Relaxed structures from a DFT study of Mo on Ta's site in Ta3N5 (Cmcm)

They can include metastable forms and reference structures, such as a clean host or a free molecule. Learned potentials proposed many of the starting structures, and made any amorphous part.

A periodic cell (MoN100Ta59, charge -2, atomic moments summing to 2.6 μB), relaxed in r2SCAN:
160
Lattice="5.8084 -5.1308 10.2984 5.8084 -5.1308 -10.2984 13.553 5.1308 0" pbc="T T T"
Ta 15.49 -1.364 -9.68
N 13.555 -1.967 -9.543
N 5.807 -4.639 -9.09
Ta 9.676 -3.106 -7.726
Ta 13.554 -3.106 -7.726
N 11.62 -2.422 -7.731
N 15.491 -2.421 -7.725
N 5.804 -4.646 -6.449
N 9.673 -4.641 -6.383
N 13.549 -4.644 -6.379
N 15.501 0.488 -6.38
N 9.687 -1.972 -5.916
N 13.556 -1.967 -5.912
N 17.431 -1.961 -5.902
N 21.291 -1.958 -5.904
Ta 9.674 -6.486 -5.768
Ta 7.736 -1.38 -5.755
Ta 11.615 -1.372 -5.767
Ta 15.495 -1.357 -5.764
Ta 19.362 -1.31 -5.72
Mo 5.809 -3.779 -4.584
Ta 13.553 -3.757 -4.534
Ta 17.429 -3.758 -4.531
Ta 9.665 -3.748 -4.529
Ta 15.508 1.382 -4.529
N 11.62 -3.157 -4.39
N 15.488 -3.158 -4.39
N 19.362 -3.2 -4.388
N 3.874 -3.141 -4.393
N 7.746 -3.14 -4.396
N 13.553 1.971 -4.391
N 9.663 -5.608 -3.926
N 13.553 -5.61 -3.927
N 7.765 -0.477 -3.913
N 11.615 -0.482 -3.922
N 15.504 -0.478 -3.923
N 19.366 -0.502 -3.887
N 11.617 -7.826 -2.579
Ta 9.677 -7.142 -2.581
Ta 13.556 -7.147 -2.576
N 9.688 -2.708 -2.573
N 13.557 -2.702 -2.574
N 17.42 -2.715 -2.573
N 21.304 -2.715 -2.572
Ta 3.894 -2.03 -2.588
Ta 7.731 -2.029 -2.588
Ta 11.618 -2.023 -2.577
Ta 15.498 -2.013 -2.578
Ta 19.364 -2.009 -2.604
N 11.619 2.426 -2.574
N 15.486 2.421 -2.571
Ta 13.562 3.108 -2.576
N 5.811 -2.655 -2.527
N 9.679 -5.607 -1.23
N 13.559 -5.608 -1.231
N 17.431 -5.612 -1.229
N 21.303 -5.613 -1.227
N 3.87 -0.483 -1.227
N 7.751 -0.482 -1.225
N 11.62 -0.483 -1.226
N 15.491 -0.479 -1.224
N 19.36 -0.485 -1.218
N 9.68 -8.287 -0.764
N 13.554 -8.29 -0.767
N 3.869 -3.162 -0.754
N 7.749 -3.162 -0.753
N 11.621 -3.158 -0.757
N 15.49 -3.156 -0.757
N 19.361 -3.161 -0.752
N 9.682 1.97 -0.761
N 13.551 1.971 -0.758
Ta 11.614 -8.891 -0.624
Ta 5.809 -3.766 -0.644
Ta 9.681 -3.757 -0.62
Ta 13.557 -3.758 -0.623
Ta 17.432 -3.757 -0.623
Ta 21.292 -3.756 -0.624
Ta 7.747 1.367 -0.622
Ta 11.62 1.369 -0.616
Ta 15.49 1.375 -0.614
Ta 9.684 -6.5 0.616
Ta 13.55 -6.5 0.618
Ta 17.426 -6.498 0.615
Ta 3.871 -1.367 0.612
Ta 7.745 -1.368 0.612
Ta 11.618 -1.366 0.62
Ta 15.488 -1.364 0.619
Ta 19.36 -1.358 0.619
Ta 13.552 3.771 0.621
N 11.617 -7.093 0.74
N 15.492 -7.097 0.751
N 5.808 -1.961 0.758
N 9.683 -1.965 0.764
N 13.554 -1.966 0.763
N 17.423 -1.968 0.76
N 21.294 -1.966 0.754
N 11.617 3.165 0.761
N 15.487 3.166 0.763
N 5.805 -4.64 1.232
N 9.683 -4.647 1.224
N 13.551 -4.647 1.223
N 17.424 -4.647 1.225
N 21.296 -4.645 1.225
N 3.868 0.487 1.222
N 7.745 0.486 1.225
N 11.616 0.486 1.228
N 15.486 0.487 1.229
Ta 11.613 -8.234 2.587
N 9.673 -7.541 2.565
N 13.56 -7.54 2.564
Ta 5.798 -3.11 2.569
Ta 9.673 -3.116 2.577
Ta 13.551 -3.117 2.578
Ta 17.424 -3.112 2.574
Ta 21.297 -3.107 2.573
N 3.868 -2.424 2.574
N 7.742 -2.428 2.574
N 11.616 -2.435 2.576
N 15.487 -2.429 2.575
N 19.357 -2.429 2.574
Ta 11.625 2.028 2.582
Ta 15.473 2.029 2.581
N 13.549 2.693 2.57
N 5.806 -4.646 3.925
N 9.661 -4.645 3.926
N 13.571 -4.645 3.926
N 17.425 -4.648 3.923
N 11.609 0.485 3.922
N 15.496 0.486 3.923
N 11.617 -7.036 4.355
N 5.804 -1.962 4.389
N 9.678 -1.962 4.385
N 13.553 -1.959 4.387
N 17.425 -1.968 4.385
N 21.291 -1.972 4.384
Ta 9.688 -6.509 4.544
Ta 7.738 -1.365 4.529
Ta 11.615 -1.367 4.529
Ta 15.492 -1.366 4.531
Ta 19.365 -1.37 4.533
Ta 5.809 -3.759 5.764
Ta 9.68 -3.768 5.762
Ta 13.56 -3.767 5.761
Ta 17.432 -3.762 5.765
Ta 15.488 1.37 5.767
N 3.875 -3.159 5.906
N 7.746 -3.157 5.907
N 11.619 -3.167 5.907
N 15.493 -3.158 5.909
N 9.666 -5.609 6.385
N 11.61 -0.485 6.371
N 15.501 -0.484 6.374
N 19.371 -0.48 6.375
N 9.683 -2.695 7.721
N 13.557 -2.696 7.724
Ta 11.622 -2.018 7.72
Ta 15.497 -2.018 7.724
N 19.361 -0.485 9.066
N 11.618 -3.163 9.534
Ta 9.68 -3.766 9.676

A periodic cell (MoN100Ta59, atomic moments summing to 0.9 μB), relaxed in r2SCAN:
160
Lattice="5.8084 -5.1308 10.2984 5.8084 -5.1308 -10.2984 13.553 5.1308 0" pbc="T T T"
Ta 15.492 -1.371 -9.681
N 13.556 -1.969 -9.539
N 5.811 -4.646 -9.069
Ta 9.679 -3.11 -7.725
Ta 13.548 -3.111 -7.724
N 11.619 -2.426 -7.728
N 15.49 -2.431 -7.725
N 5.807 -4.636 -6.363
N 9.681 -4.647 -6.379
N 13.552 -4.645 -6.375
N 15.49 0.485 -6.378
N 9.681 -1.972 -5.913
N 13.551 -1.969 -5.91
N 17.424 -1.956 -5.909
N 21.299 -1.955 -5.908
Ta 9.683 -6.492 -5.765
Ta 7.73 -1.378 -5.77
Ta 11.611 -1.369 -5.766
Ta 15.485 -1.363 -5.765
Ta 19.362 -1.36 -5.82
Mo 5.809 -3.84 -4.483
Ta 9.659 -3.755 -4.532
Ta 13.547 -3.757 -4.532
Ta 17.429 -3.748 -4.53
Ta 15.513 1.376 -4.532
N 3.898 -3.165 -4.4
N 7.723 -3.163 -4.401
N 11.613 -3.159 -4.388
N 15.492 -3.159 -4.385
N 19.362 -3.107 -4.38
N 13.56 1.971 -4.39
N 9.677 -5.61 -3.925
N 13.555 -5.61 -3.925
N 7.746 -0.483 -3.926
N 11.617 -0.48 -3.923
N 15.496 -0.479 -3.924
N 19.365 -0.425 -3.902
N 11.619 -7.828 -2.575
Ta 9.69 -7.145 -2.574
Ta 13.56 -7.146 -2.576
N 5.81 -2.713 -2.573
N 9.675 -2.7 -2.577
N 13.551 -2.695 -2.574
N 17.423 -2.692 -2.568
N 21.3 -2.693 -2.568
Ta 3.888 -2.022 -2.587
Ta 7.738 -2.021 -2.588
Ta 11.614 -2.017 -2.578
Ta 15.486 -2.013 -2.574
N 11.62 2.434 -2.575
N 15.496 2.43 -2.576
Ta 13.563 3.112 -2.579
Ta 19.365 -2.046 -2.524
N 9.685 -5.611 -1.226
N 13.555 -5.61 -1.227
N 17.423 -5.611 -1.226
N 21.308 -5.612 -1.225
N 3.878 -0.485 -1.227
N 7.745 -0.484 -1.227
N 11.619 -0.479 -1.224
N 15.489 -0.479 -1.223
N 19.362 -0.486 -1.234
N 9.685 -8.29 -0.76
N 13.557 -8.288 -0.762
N 3.875 -3.161 -0.759
N 7.744 -3.16 -0.759
N 11.614 -3.156 -0.761
N 15.484 -3.157 -0.759
N 19.361 -3.168 -0.768
N 9.684 1.973 -0.763
N 13.557 1.976 -0.762
Ta 11.623 -8.888 -0.614
Ta 5.809 -3.757 -0.615
Ta 9.678 -3.759 -0.619
Ta 13.547 -3.76 -0.617
Ta 17.41 -3.765 -0.613
Ta 21.311 -3.765 -0.614
Ta 7.746 1.367 -0.621
Ta 11.62 1.372 -0.62
Ta 15.492 1.374 -0.619
Ta 9.681 -6.495 0.619
Ta 13.558 -6.496 0.618
Ta 17.428 -6.501 0.619
Ta 3.874 -1.367 0.615
Ta 7.747 -1.367 0.616
Ta 11.617 -1.365 0.62
Ta 15.487 -1.364 0.621
Ta 19.361 -1.37 0.624
Ta 13.556 3.771 0.61
N 11.618 -7.096 0.76
N 15.493 -7.1 0.756
N 5.81 -1.978 0.759
N 9.681 -1.968 0.762
N 13.552 -1.966 0.762
N 17.423 -1.969 0.758
N 21.295 -1.969 0.755
N 11.622 3.164 0.763
N 15.489 3.164 0.764
N 5.807 -4.651 1.223
N 9.678 -4.644 1.225
N 13.551 -4.644 1.226
N 17.419 -4.647 1.225
N 21.299 -4.648 1.223
N 3.875 0.483 1.222
N 7.744 0.484 1.224
N 11.617 0.489 1.228
N 15.488 0.49 1.23
Ta 11.614 -8.232 2.58
N 9.677 -7.557 2.565
N 13.56 -7.555 2.565
Ta 5.809 -3.113 2.579
Ta 9.679 -3.111 2.579
Ta 13.55 -3.111 2.579
Ta 17.419 -3.11 2.577
Ta 21.295 -3.11 2.575
N 3.875 -2.433 2.575
N 7.746 -2.428 2.575
N 11.618 -2.424 2.577
N 15.489 -2.423 2.576
N 19.36 -2.426 2.569
Ta 11.608 2.024 2.576
Ta 15.495 2.024 2.577
N 13.554 2.732 2.593
N 5.81 -4.647 3.924
N 9.675 -4.645 3.926
N 13.559 -4.645 3.927
N 17.424 -4.645 3.924
N 11.623 0.494 3.927
N 15.483 0.493 3.929
N 11.617 -7.083 4.361
N 5.81 -1.969 4.389
N 9.684 -1.964 4.391
N 13.555 -1.964 4.39
N 17.425 -1.965 4.387
N 21.3 -1.972 4.384
Ta 9.697 -6.508 4.53
Ta 7.746 -1.366 4.532
Ta 11.62 -1.361 4.535
Ta 15.49 -1.363 4.534
Ta 19.368 -1.371 4.533
Ta 5.81 -3.761 5.768
Ta 9.683 -3.763 5.765
Ta 13.558 -3.761 5.765
Ta 17.434 -3.759 5.766
Ta 15.485 1.381 5.769
N 3.87 -3.161 5.912
N 7.746 -3.161 5.911
N 11.62 -3.155 5.909
N 15.493 -3.154 5.91
N 9.687 -5.616 6.373
N 11.631 -0.471 6.377
N 15.479 -0.472 6.377
N 19.364 -0.482 6.375
N 9.684 -2.697 7.723
N 13.556 -2.698 7.724
Ta 11.624 -2.015 7.722
Ta 15.495 -2.016 7.722
N 19.369 -0.478 9.072
N 11.62 -3.158 9.534
Ta 9.684 -3.763 9.677

A periodic cell (MoN50Ta29, charge +1), relaxed in HSE06:
80
Lattice="0 -10.2616 0 0 0 10.2984 -9.6807 -5.1308 0" pbc="T T T"
Ta -7.723 -11.635 0.611
Ta -3.868 -11.632 0.609
Ta -9.677 -6.489 0.629
Ta -5.806 -6.499 0.608
Ta -1.953 -6.501 0.611
N -5.802 -12.242 0.762
N -7.749 -7.112 0.77
N -3.88 -7.111 0.761
N -0.002 -7.096 0.758
N -1.931 -1.98 0.769
N -7.73 -9.778 1.219
N -3.863 -9.783 1.212
N -0.001 -9.774 1.234
N -5.822 -4.652 1.212
N -1.959 -4.647 1.219
Ta -0.009 -8.193 2.524
N -7.742 -12.696 2.559
Ta -7.727 -8.252 2.572
Ta -3.876 -8.259 2.575
N -5.805 -7.575 2.579
N -1.944 -7.562 2.561
Ta -5.826 -3.127 2.574
Ta -1.974 -3.121 2.573
N -3.88 -2.445 2.58
N -0.001 -2.394 2.608
N -7.75 -9.772 3.936
N -3.872 -9.79 3.929
N -5.808 -4.661 3.929
N -1.925 -4.639 3.934
N -9.677 -14.884 3.981
N 0 -7.084 4.329
N -5.83 -12.257 4.397
N -7.741 -7.103 4.39
N -3.854 -7.125 4.397
N -1.944 -1.969 4.391
Ta -7.77 -11.626 4.528
Ta -3.895 -11.638 4.536
Ta -5.785 -6.509 4.533
Ta -1.908 -6.494 4.526
Ta 0 -1.433 4.477
Mo -0.003 -9.008 5.71
Ta -7.736 -8.88 5.769
Ta -3.855 -8.9 5.769
Ta -5.828 -3.768 5.765
Ta -1.945 -3.753 5.772
N -7.816 -13.456 5.908
N -5.798 -8.304 5.915
N -1.856 -8.325 5.899
N -9.678 -8.196 5.912
N -3.876 -3.172 5.915
N -3.874 -10.751 6.365
N -7.775 -10.744 6.358
N -5.812 -5.621 6.362
N -1.908 -5.614 6.359
N -0.002 -0.377 6.421
N -5.827 -12.965 7.701
Ta -7.761 -12.272 7.72
Ta -3.875 -12.283 7.723
N -7.739 -7.821 7.724
N -3.845 -7.834 7.697
Ta -5.78 -7.152 7.72
Ta -1.89 -7.138 7.721
N -1.935 -2.692 7.723
N -9.677 -12.95 7.753
Ta -9.666 -7.173 7.795
N -7.737 -10.739 9.078
N -3.867 -10.748 9.077
N -9.676 -5.612 9.082
N -5.803 -5.618 9.075
N -1.929 -5.608 9.077
N -7.743 -13.408 9.54
N -9.678 -8.286 9.531
N -5.798 -8.288 9.525
N -1.933 -8.278 9.539
N -3.878 -3.158 9.526
Ta -7.728 -8.892 9.685
Ta -3.865 -8.893 9.677
Ta -0.002 -8.873 9.671
Ta -5.818 -3.764 9.676
Ta -1.954 -3.762 9.685

A periodic cell (MoN50Ta29, charge -1, net moment 2 μB), relaxed in HSE06:
80
Lattice="0 -10.2616 0 0 0 10.2984 -9.6807 -5.1308 0" pbc="T T T"
Ta -7.739 -11.634 0.609
Ta -3.869 -11.633 0.614
Ta -9.679 -6.495 0.623
Ta -5.806 -6.505 0.617
Ta -1.935 -6.506 0.613
N -5.806 -12.239 0.763
N -7.748 -7.108 0.764
N -3.877 -7.109 0.761
N -0.001 -7.1 0.76
N -1.938 -1.978 0.764
N -7.748 -9.782 1.22
N -3.881 -9.782 1.218
N -0.002 -9.778 1.216
N -5.807 -4.652 1.217
N -1.941 -4.652 1.219
N -7.742 -12.7 2.567
Ta -7.767 -8.254 2.58
Ta -3.893 -8.25 2.576
Ta -0.017 -8.237 2.566
N -5.816 -7.566 2.57
N -1.949 -7.573 2.565
Ta -5.819 -3.118 2.577
Ta -1.944 -3.121 2.582
N -0.006 -2.463 2.566
N -3.875 -2.43 2.574
N -7.727 -9.783 3.934
N -3.868 -9.783 3.93
N -0.004 -9.793 3.895
N -5.816 -4.652 3.928
N -1.962 -4.653 3.932
N -0.003 -7.052 4.335
N -5.807 -12.248 4.381
N -7.745 -7.107 4.386
N -3.878 -7.112 4.379
N -1.938 -1.98 4.389
Ta -7.754 -11.646 4.538
Ta -3.868 -11.634 4.534
Ta -5.808 -6.498 4.537
Ta -1.927 -6.51 4.54
Ta -9.674 -6.481 4.577
Mo -0.007 -8.894 5.691
Ta -7.736 -8.892 5.761
Ta -3.848 -8.882 5.77
Ta -5.832 -3.753 5.772
Ta -1.941 -3.759 5.763
N -7.753 -13.406 5.915
N -9.675 -8.324 5.915
N -5.796 -8.288 5.919
N -1.921 -8.278 5.92
N -3.875 -3.154 5.913
N -7.731 -10.744 6.368
N -3.862 -10.742 6.366
N -9.661 -5.638 6.375
N -5.812 -5.613 6.367
N -1.937 -5.614 6.367
N -5.802 -12.967 7.721
Ta -7.751 -12.28 7.711
Ta -3.861 -12.279 7.717
N -7.733 -7.829 7.725
N -3.866 -7.835 7.727
Ta -9.664 -7.139 7.702
Ta -5.791 -7.15 7.723
Ta -1.897 -7.147 7.718
N -1.934 -2.696 7.719
N -9.673 -12.905 7.79
N -7.734 -10.742 9.079
N -3.869 -10.744 9.077
N -5.8 -5.612 9.079
N -1.936 -5.611 9.081
N 0.001 -0.484 9.083
N -7.733 -13.418 9.543
N -9.678 -8.287 9.534
N -5.809 -8.283 9.536
N -1.94 -8.289 9.543
N -3.866 -3.15 9.533
Ta -7.752 -8.89 9.682
Ta -3.876 -8.89 9.677
Ta 0 -8.893 9.658
Ta -5.807 -3.76 9.68
Ta -1.933 -3.76 9.683

A periodic cell (MoN50Ta29, charge -2, net moment 3 μB), relaxed in HSE06:
80
Lattice="0 -10.2616 0 0 0 10.2984 -9.6807 -5.1308 0" pbc="T T T"
Ta -7.745 -11.634 0.612
Ta -3.863 -11.638 0.615
Ta -9.677 -6.497 0.617
Ta -5.809 -6.507 0.618
Ta -1.925 -6.508 0.613
N 0.001 -7.102 0.741
N -5.804 -12.243 0.763
N -7.748 -7.109 0.767
N -3.876 -7.112 0.76
N -1.935 -1.977 0.769
N -7.754 -9.789 1.225
N -3.883 -9.784 1.217
N 0 -9.774 1.197
N -5.801 -4.653 1.219
N -1.933 -4.658 1.222
N -7.737 -12.696 2.57
Ta -7.774 -8.257 2.581
Ta -0.012 -8.259 2.595
Ta -3.892 -8.247 2.574
N -5.819 -7.569 2.565
N -1.947 -7.568 2.568
Ta -5.813 -3.114 2.579
Ta -1.933 -3.124 2.583
N -0.002 -2.475 2.56
N -3.865 -2.436 2.568
N -0.004 -9.791 3.839
N -7.718 -9.784 3.941
N -3.875 -9.782 3.924
N -5.804 -4.652 3.927
N -1.965 -4.655 3.939
N -5.786 -12.24 4.365
N -7.757 -7.091 4.38
N -3.894 -7.108 4.363
N -0.001 -7.038 4.357
N -1.924 -1.969 4.383
Ta -3.855 -11.63 4.536
Ta -5.822 -6.501 4.536
Ta -7.741 -11.66 4.551
Ta -1.938 -6.527 4.555
Ta -9.675 -6.427 4.588
Mo 0 -8.847 5.736
Ta -7.748 -8.897 5.756
Ta -3.876 -8.882 5.76
Ta -5.804 -3.751 5.766
Ta -1.931 -3.763 5.754
N -7.681 -13.38 5.906
N -9.676 -8.341 5.918
N -5.815 -8.27 5.913
N -1.999 -8.247 5.914
N -3.859 -3.14 5.912
N -7.722 -10.74 6.376
N -3.865 -10.744 6.366
N -9.676 -5.656 6.405
N -5.806 -5.612 6.365
N -1.95 -5.608 6.375
N -5.783 -12.968 7.737
Ta -7.737 -12.292 7.7
Ta -3.851 -12.279 7.718
N -7.735 -7.854 7.74
N -3.895 -7.841 7.739
Ta -1.916 -7.163 7.701
Ta -9.672 -7.135 7.687
Ta -5.806 -7.149 7.72
N -1.936 -2.711 7.732
N -9.676 -12.896 7.763
N -7.724 -10.748 9.079
N -3.868 -10.744 9.079
N -9.678 -5.618 9.086
N -5.807 -5.614 9.079
N -1.95 -5.616 9.079
N -7.732 -13.425 9.53
N -5.814 -8.281 9.548
N -1.943 -8.295 9.528
N -3.863 -3.151 9.545
N 0 -3.167 9.555
Ta -7.759 -8.895 9.674
Ta -3.883 -8.89 9.679
Ta -0.002 -8.895 9.658
Ta -5.804 -3.762 9.682
Ta -1.929 -3.768 9.677

A periodic cell (MoN50Ta29, charge -3), relaxed in HSE06:
80
Lattice="0 -10.2616 0 0 0 10.2984 -9.6807 -5.1308 0" pbc="T T T"
Ta -7.754 -11.656 0.64
Ta -3.863 -11.647 0.619
Ta -5.822 -6.521 0.624
Ta -1.924 -6.53 0.64
Ta -0.004 -1.365 0.64
N -0.005 -7.077 0.738
N -5.798 -12.261 0.757
N -7.758 -7.117 0.761
N -3.896 -7.129 0.754
N -1.941 -1.985 0.763
N -9.676 -14.905 1.174
N -7.755 -9.798 1.222
N -3.906 -9.795 1.217
N -5.796 -4.665 1.218
N -1.949 -4.668 1.218
N -1.98 -7.614 2.546
N -0.011 -2.529 2.548
N -7.715 -12.735 2.552
Ta -7.778 -8.29 2.6
Ta -3.904 -8.257 2.574
N -5.833 -7.564 2.564
Ta -1.935 -3.159 2.602
Ta -5.811 -3.127 2.58
N -3.867 -2.418 2.567
Ta -0.019 -8.257 2.663
N -0.029 -9.866 3.755
N -3.87 -9.791 3.932
N -5.823 -4.663 3.934
N -2.054 -4.657 3.949
N -7.652 -9.785 3.952
N -0.007 -6.745 4.149
N -5.788 -12.27 4.376
N -7.76 -7.098 4.393
N -3.905 -7.127 4.37
N -1.938 -1.977 4.396
Ta -3.874 -11.643 4.531
Ta -5.819 -6.511 4.544
Ta -7.787 -11.723 4.61
Ta -1.908 -6.595 4.614
Ta -0.002 -1.331 4.657
Mo -0.009 -8.746 5.375
Ta -7.754 -8.918 5.732
Ta -1.945 -3.788 5.729
Ta -3.873 -8.888 5.767
Ta -5.824 -3.752 5.773
N -7.768 -13.434 5.92
N -5.812 -8.295 5.928
N -1.931 -8.302 5.926
N -3.876 -3.166 5.924
N -0.004 -3.211 5.908
N -7.779 -10.756 6.393
N -3.89 -10.747 6.365
N -9.676 -5.593 6.375
N -5.804 -5.617 6.369
N -1.904 -5.627 6.392
N -5.806 -12.977 7.723
Ta -7.775 -12.289 7.733
Ta -3.86 -12.284 7.721
N -7.75 -7.813 7.733
N -3.885 -7.85 7.729
Ta -5.814 -7.156 7.728
Ta -1.89 -7.16 7.732
N -1.937 -2.674 7.724
Ta 0 -1.952 7.676
N -0.001 -7.726 7.802
N -7.715 -10.752 9.092
N -3.874 -10.749 9.076
N -5.811 -5.619 9.08
N -1.967 -5.622 9.093
N -0.012 -0.492 9.086
N -7.736 -13.435 9.547
N -5.822 -8.29 9.537
N -1.951 -8.305 9.547
N -3.869 -3.16 9.531
N -0.007 -3.175 9.536
Ta -7.776 -8.899 9.679
Ta -3.891 -8.895 9.678
Ta -0.009 -8.9 9.669
Ta -5.81 -3.767 9.684
Ta -1.929 -3.772 9.681

A periodic cell (MoN50Ta29, net moment 1 μB), relaxed in HSE06:
80
Lattice="0 -10.2616 0 0 0 10.2984 -9.6807 -5.1308 0" pbc="T T T"
Ta -7.74 -11.638 0.615
Ta -3.869 -11.634 0.61
Ta -9.679 -6.498 0.617
Ta -5.807 -6.503 0.614
Ta -1.935 -6.507 0.616
N -5.808 -12.24 0.76
N -7.751 -7.114 0.763
N -3.876 -7.109 0.758
N -0.002 -7.114 0.761
N -1.935 -1.982 0.764
N -7.744 -9.78 1.221
N -3.867 -9.782 1.214
N -0.002 -9.785 1.216
N -5.817 -4.653 1.213
N -1.943 -4.65 1.22
N -7.745 -12.693 2.563
Ta -7.741 -8.251 2.578
Ta -3.884 -8.251 2.574
Ta -0.017 -8.243 2.587
N -5.813 -7.576 2.568
N -1.945 -7.564 2.564
Ta -5.828 -3.12 2.577
Ta -1.967 -3.119 2.58
N -3.878 -2.442 2.571
N -0.005 -2.403 2.596
N -7.747 -9.774 3.936
N -3.877 -9.782 3.927
N -0.006 -9.769 3.939
N -5.813 -4.653 3.926
N -1.939 -4.643 3.935
N -5.813 -12.245 4.38
N -7.743 -7.095 4.381
N -3.871 -7.11 4.379
N -0.001 -7.083 4.352
N -1.942 -1.968 4.384
Ta -7.764 -11.642 4.535
Ta -3.877 -11.631 4.535
Ta -9.676 -6.495 4.466
Ta -5.797 -6.5 4.541
Ta -1.915 -6.509 4.535
Mo -0.003 -8.981 5.824
Ta -7.741 -8.876 5.759
Ta -3.849 -8.883 5.76
Ta -5.834 -3.753 5.76
Ta -1.939 -3.742 5.761
N -7.757 -13.413 5.901
N -5.802 -8.287 5.916
N -1.915 -8.283 5.9
N -9.675 -8.221 5.916
N -3.87 -3.153 5.914
N -7.756 -10.734 6.363
N -3.862 -10.741 6.364
N -5.805 -5.612 6.364
N -1.916 -5.603 6.362
N -9.673 -5.545 6.397
N -9.673 -12.96 7.724
N -5.808 -12.957 7.716
Ta -7.74 -12.275 7.705
Ta -3.863 -12.277 7.716
N -7.735 -7.822 7.728
N -3.858 -7.823 7.717
Ta -5.786 -7.148 7.721
Ta -1.907 -7.143 7.705
N -1.932 -2.691 7.726
Ta -9.664 -7.176 7.774
N -7.737 -10.744 9.075
N -3.867 -10.745 9.077
N -9.675 -5.615 9.075
N -5.808 -5.614 9.078
N -1.933 -5.614 9.076
N -7.742 -13.41 9.532
N -9.677 -8.294 9.524
N -5.8 -8.289 9.53
N -1.93 -8.281 9.531
N -3.872 -3.157 9.53
Ta -7.731 -8.901 9.685
Ta -3.866 -8.891 9.679
Ta 0 -8.879 9.687
Ta -5.814 -3.76 9.679
Ta -1.951 -3.77 9.684

A periodic cell (MoN50Ta29, charge -3, net moment 2 μB), relaxed in HSE06:
80
Lattice="0 -10.2616 0 0 0 10.2984 -9.6807 -5.1308 0" pbc="T T T"
Ta -7.755 -11.628 0.618
Ta -3.865 -11.629 0.62
Ta -9.674 -6.469 0.645
Ta -5.803 -6.497 0.621
Ta -1.913 -6.497 0.618
N 0 -7.076 0.742
N -5.805 -12.235 0.767
N -7.741 -7.093 0.772
N -3.875 -7.104 0.762
N -1.938 -1.962 0.775
N -9.663 -14.882 1.174
N -7.742 -9.777 1.23
N -3.883 -9.773 1.221
N -5.796 -4.642 1.224
N -1.94 -4.645 1.229
N -0.002 -2.501 2.549
N -7.725 -12.678 2.58
Ta -0.015 -8.252 2.632
Ta -7.785 -8.241 2.591
Ta -3.889 -8.231 2.583
N -5.816 -7.542 2.576
N -1.957 -7.544 2.573
Ta -5.812 -3.099 2.587
Ta -1.922 -3.106 2.594
N -3.864 -2.409 2.579
N -0.044 -9.816 3.716
N -7.701 -9.764 3.942
N -3.869 -9.771 3.924
N -5.808 -4.642 3.929
N -1.99 -4.639 3.939
N -5.788 -12.238 4.379
N -7.755 -7.069 4.405
N -3.89 -7.106 4.38
N 0 -6.959 4.354
N -1.928 -1.956 4.407
Ta -3.859 -11.618 4.546
Ta -5.817 -6.49 4.545
Ta -7.751 -11.64 4.554
Ta -1.928 -6.507 4.559
Ta -9.672 -6.382 4.666
Mo -9.674 -14.074 5.599
Ta -7.747 -8.889 5.763
Ta -3.856 -8.869 5.765
Ta -1.93 -3.752 5.756
Ta -5.818 -3.738 5.768
N -7.722 -13.39 5.893
N -9.676 -8.369 5.919
N -5.805 -8.265 5.917
N -1.951 -8.266 5.901
N -3.869 -3.132 5.918
N -7.702 -10.735 6.384
N -3.862 -10.733 6.376
N -5.804 -5.602 6.373
N -1.961 -5.605 6.38
N -9.669 -5.601 6.514
N -5.798 -12.969 7.727
Ta -7.756 -12.283 7.704
Ta -3.856 -12.275 7.72
N -7.727 -7.845 7.74
N -3.878 -7.84 7.726
Ta -1.892 -7.156 7.7
Ta -9.671 -7.118 7.679
Ta -5.799 -7.146 7.718
N -1.946 -2.704 7.732
N -9.672 -12.87 7.779
N -7.731 -10.734 9.087
N -3.873 -10.734 9.083
N -5.802 -5.605 9.081
N -1.943 -5.605 9.082
N -0.005 -0.491 9.112
N -7.728 -13.417 9.535
N -5.807 -8.269 9.545
N -1.942 -8.287 9.531
N -3.867 -3.139 9.544
Ta 0 -8.897 9.646
N 0.001 -3.173 9.563
Ta -7.767 -8.88 9.684
Ta -3.879 -8.878 9.684
Ta -5.807 -3.753 9.687
Ta -1.921 -3.759 9.687

A periodic cell (MoN50Ta29, charge -2, net moment 1 μB), relaxed in HSE06:
80
Lattice="0 -10.2616 0 0 0 10.2984 -9.6807 -5.1308 0" pbc="T T T"
Ta -7.75 -11.633 0.605
Ta -3.87 -11.635 0.615
Ta -5.805 -6.508 0.619
Ta -1.923 -6.508 0.608
Ta -0.001 -1.345 0.641
N -5.808 -12.244 0.765
N -7.747 -7.1 0.769
N -3.875 -7.113 0.763
N 0 -7.089 0.755
N -1.943 -1.973 0.77
N -9.677 -14.891 1.187
N -7.743 -9.784 1.224
N -3.883 -9.782 1.218
N -5.802 -4.651 1.219
N -1.945 -4.653 1.22
N -7.731 -12.697 2.581
Ta -7.785 -8.249 2.582
Ta -3.893 -8.246 2.58
Ta -0.007 -8.232 2.612
N -5.814 -7.554 2.574
N -1.954 -7.572 2.575
Ta -5.811 -3.114 2.582
Ta -1.926 -3.12 2.584
N -0.007 -2.51 2.551
N -3.872 -2.418 2.582
N -9.664 -14.961 3.748
N -7.706 -9.776 3.936
N -3.87 -9.785 3.928
N -5.813 -4.654 3.929
N -1.986 -4.645 3.935
N -0.001 -6.971 4.345
N -5.801 -12.255 4.389
N -7.753 -7.093 4.397
N -3.883 -7.118 4.385
N -1.928 -1.965 4.406
Ta -7.749 -11.639 4.545
Ta -3.867 -11.635 4.537
Ta -5.816 -6.502 4.537
Ta -1.933 -6.501 4.537
Ta 0 -1.296 4.663
Mo -0.013 -8.931 5.531
Ta -7.742 -8.897 5.758
Ta -3.852 -8.888 5.771
Ta -5.828 -3.755 5.776
Ta -1.934 -3.761 5.769
N -7.764 -13.424 5.902
N -9.675 -8.369 5.916
N -5.798 -8.284 5.918
N -1.912 -8.307 5.902
N -3.875 -3.151 5.915
N -7.712 -10.748 6.376
N -3.871 -10.743 6.37
N -5.812 -5.613 6.369
N -1.95 -5.622 6.37
N -9.622 -5.613 6.472
N -5.806 -12.978 7.714
Ta -7.766 -12.29 7.7
Ta -3.866 -12.285 7.721
N -7.729 -7.833 7.73
N -3.869 -7.848 7.719
Ta -5.792 -7.154 7.722
Ta -1.883 -7.156 7.705
Ta -9.661 -7.121 7.684
N -1.942 -2.698 7.718
N -9.677 -12.879 7.791
N -7.735 -10.742 9.083
N -3.877 -10.743 9.078
N -5.797 -5.614 9.079
N -1.938 -5.612 9.08
N -0.023 -0.495 9.105
N -7.732 -13.425 9.535
N -5.808 -8.277 9.54
N -1.943 -8.291 9.537
N -3.869 -3.148 9.534
N 0.001 -3.173 9.55
Ta -7.767 -8.888 9.683
Ta -3.877 -8.888 9.678
Ta -0.004 -8.901 9.651
Ta -5.811 -3.762 9.685
Ta -1.923 -3.761 9.684
